Relaxed structures: CdHgTe2

In CdHgTe2, one Cd atom in 8 was replaced by Ga, Au or Pb. All runs used one cell of 32 atoms, in which the atoms and the lattice relaxed.

CdHgTe2 (I-42d), relaxed in r2SCAN+rVV10:
{"group": "I-42d", "cell": {"a": 6.557, "c": 12.921}, "sites": [["Cd", "4b", 0, 0, 0.5], ["Hg", "4a", 0, 0, 0], ["Te", "8d", 0.2492, 0.25, 0.625]]}

Ga substituting for Cd in CdHgTe2 (I-42d), 1 in 8, relaxed in r2SCAN:
{"group": "I-4", "cell": {"a": 9.353, "c": 25.862}, "sites": [["Cd", "2a", 0, 0, 0], ["Cd", "2c", 0, 0.5, 0.25], ["Cd", "2d", 0, 0.5, 0.75], ["Cd", "8g", 0.2453, 0.2477, 0.3764], ["Ga", "2b", 0, 0, 0.5], ["Hg", "4e", 0, 0, 0.245], ["Hg", "4f", 0, 0.5, 0.0003], ["Hg", "8g", 0.2436, 0.7489, 0.3745], ["Te", "8g", 0.0005, 0.7513, 0.0627], ["Te", "8g", 0.0009, 0.2553, 0.8153], ["Te", "8g", 0.0017, 0.2375, 0.5591], ["Te", "8g", 0.0023, 0.2476, 0.3109]]}

Ga substituting for Cd in CdHgTe2 (I-42d), 1 in 8, relaxed in PBEsol:
{"group": "I-4", "cell": {"a": 9.269, "c": 25.558}, "sites": [["Cd", "2a", 0, 0, 0], ["Cd", "2c", 0, 0.5, 0.25], ["Cd", "2d", 0, 0.5, 0.75], ["Cd", "8g", 0.2458, 0.2478, 0.3761], ["Ga", "2b", 0, 0, 0.5], ["Hg", "4e", 0, 0, 0.2456], ["Hg", "4f", 0, 0.5, 0.0011], ["Hg", "8g", 0.2442, 0.7499, 0.3748], ["Te", "8g", 0.0005, 0.7517, 0.0629], ["Te", "8g", 0.0006, 0.2549, 0.8151], ["Te", "8g", 0.0013, 0.2398, 0.5594], ["Te", "8g", 0.0019, 0.2477, 0.311]]}

Ga substituting for Cd in CdHgTe2 (I-42d), 1 in 8, relaxed in r2SCAN+rVV10:
{"group": "I-4", "cell": {"a": 9.3, "c": 25.621}, "sites": [["Cd", "2a", 0, 0, 0], ["Cd", "2c", 0, 0.5, 0.25], ["Cd", "2d", 0, 0.5, 0.75], ["Cd", "8g", 0.2451, 0.2474, 0.3766], ["Ga", "2b", 0, 0, 0.5], ["Hg", "4e", 0, 0, 0.2442], ["Hg", "4f", 0, 0.5, 0.0001], ["Hg", "8g", 0.2424, 0.7491, 0.3744], ["Te", "8g", 0.0003, 0.7511, 0.0627], ["Te", "8g", 0.0007, 0.2559, 0.8156], ["Te", "8g", 0.0022, 0.2377, 0.5591], ["Te", "8g", 0.0029, 0.2469, 0.3106]]}

Au substituting for Cd in CdHgTe2 (I-42d), 1 in 8, spin-polarized, relaxed in r2SCAN:
{"group": "I-4", "cell": {"a": 9.275, "c": 26.043}, "sites": [["Au", "2b", 0, 0, 0.5], ["Cd", "2a", 0, 0, 0], ["Cd", "2c", 0, 0.5, 0.25], ["Cd", "2d", 0, 0.5, 0.75], ["Cd", "8g", 0.2486, 0.7513, 0.6243], ["Hg", "4e", 0, 0, 0.2502], ["Hg", "4f", 0, 0.5, 0.503], ["Hg", "8g", 0.2448, 0.252, 0.6233], ["Te", "8g", 0.0002, 0.2514, 0.0621], ["Te", "8g", 0.0011, 0.2506, 0.8129], ["Te", "8g", 0.0013, 0.7496, 0.3128], ["Te", "8g", 0.0018, 0.7593, 0.5604]]}

Au substituting for Cd in CdHgTe2 (I-42d), 1 in 8, spin-polarized, relaxed in PBEsol:
{"group": "I-4", "cell": {"a": 9.187, "c": 25.829}, "sites": [["Au", "2b", 0, 0, 0.5], ["Cd", "2a", 0, 0, 0], ["Cd", "2c", 0, 0.5, 0.25], ["Cd", "2d", 0, 0.5, 0.75], ["Cd", "8g", 0.2481, 0.7511, 0.6242], ["Hg", "4e", 0, 0, 0.2498], ["Hg", "4f", 0, 0.5, 0.5022], ["Hg", "8g", 0.2456, 0.251, 0.6238], ["Te", "8g", 0.0002, 0.2511, 0.0622], ["Te", "8g", 0.0006, 0.7498, 0.3127], ["Te", "8g", 0.001, 0.7595, 0.5602], ["Te", "8g", 0.001, 0.2508, 0.813]]}

Au substituting for Cd in CdHgTe2 (I-42d), 1 in 8, spin-polarized, relaxed in r2SCAN+rVV10:
{"group": "I-4", "cell": {"a": 9.217, "c": 25.843}, "sites": [["Au", "2b", 0, 0, 0.5], ["Cd", "2a", 0, 0, 0], ["Cd", "2c", 0, 0.5, 0.25], ["Cd", "2d", 0, 0.5, 0.75], ["Cd", "8g", 0.2487, 0.2489, 0.3757], ["Hg", "4e", 0, 0, 0.2503], ["Hg", "4f", 0, 0.5, 0.5033], ["Hg", "8g", 0.2448, 0.2522, 0.6232], ["Te", "8g", 0.0003, 0.2516, 0.0621], ["Te", "8g", 0.0011, 0.2504, 0.8129], ["Te", "8g", 0.0016, 0.7495, 0.3129], ["Te", "8g", 0.002, 0.7593, 0.5604]]}

Pb substituting for Cd in CdHgTe2 (I-42d), 1 in 8, spin-polarized, relaxed in r2SCAN:
{"group": "I-4", "cell": {"a": 9.394, "c": 26.234}, "sites": [["Cd", "2a", 0, 0, 0], ["Cd", "2c", 0, 0.5, 0.25], ["Cd", "2d", 0, 0.5, 0.75], ["Cd", "8g", 0.2444, 0.7545, 0.1269], ["Hg", "4e", 0, 0, 0.2541], ["Hg", "4f", 0, 0.5, 0.5005], ["Hg", "8g", 0.2424, 0.2458, 0.1273], ["Pb", "2b", 0, 0, 0.5], ["Te", "8g", 0.0003, 0.2658, 0.5693], ["Te", "8g", 0.0006, 0.2459, 0.8094], ["Te", "8g", 0.0008, 0.7502, 0.0619], ["Te", "8g", 0.0008, 0.2539, 0.3135]]}

Pb substituting for Cd in CdHgTe2 (I-42d), 1 in 8, spin-polarized, relaxed in PBEsol:
{"group": "I-4", "cell": {"a": 9.312, "c": 25.92}, "sites": [["Cd", "2a", 0, 0, 0], ["Cd", "2c", 0, 0.5, 0.25], ["Cd", "2d", 0, 0.5, 0.75], ["Cd", "8g", 0.2458, 0.7539, 0.1268], ["Hg", "4e", 0, 0, 0.2533], ["Hg", "4f", 0, 0.5, 0.0025], ["Hg", "8g", 0.2441, 0.2468, 0.1273], ["Pb", "2b", 0, 0, 0.5], ["Te", "8g", 0.0003, 0.2687, 0.568], ["Te", "8g", 0.0005, 0.2468, 0.8098], ["Te", "8g", 0.0007, 0.7519, 0.0627], ["Te", "8g", 0.001, 0.253, 0.3133]]}

Pb substituting for Cd in CdHgTe2 (I-42d), 1 in 8, spin-polarized, relaxed in r2SCAN+rVV10:
{"group": "I-4", "cell": {"a": 9.337, "c": 26.016}, "sites": [["Cd", "2a", 0, 0, 0], ["Cd", "2c", 0, 0.5, 0.25], ["Cd", "2d", 0, 0.5, 0.75], ["Cd", "8g", 0.2443, 0.7549, 0.1268], ["Hg", "4e", 0, 0, 0.2549], ["Hg", "4f", 0, 0.5, 0.5006], ["Hg", "8g", 0.2413, 0.245, 0.1275], ["Pb", "2b", 0, 0, 0.5], ["Te", "8g", 0.0008, 0.2543, 0.3138], ["Te", "8g", 0.0008, 0.2453, 0.8091], ["Te", "8g", 0.0009, 0.266, 0.5695], ["Te", "8g", 0.001, 0.7501, 0.0618]]}
